Relaxed structures: MgCdSe2

In MgCdSe2, every Se atom was replaced by O or Te. Each began in the structure of MgCdSe2, and the atoms and the lattice relaxed within its symmetry.

MgCdO2 (R3m), relaxed in HSE06 (VASP):
{"group": "R3m", "cell": {"a": 3.386, "c": 17.007}, "sites": [["Cd", "3a", 0, 0, 0.504], ["Mg", "3a", 0, 0, 0.0012], ["O", "3a", 0, 0, 0.1155], ["O", "3a", 0, 0, 0.6334]]}
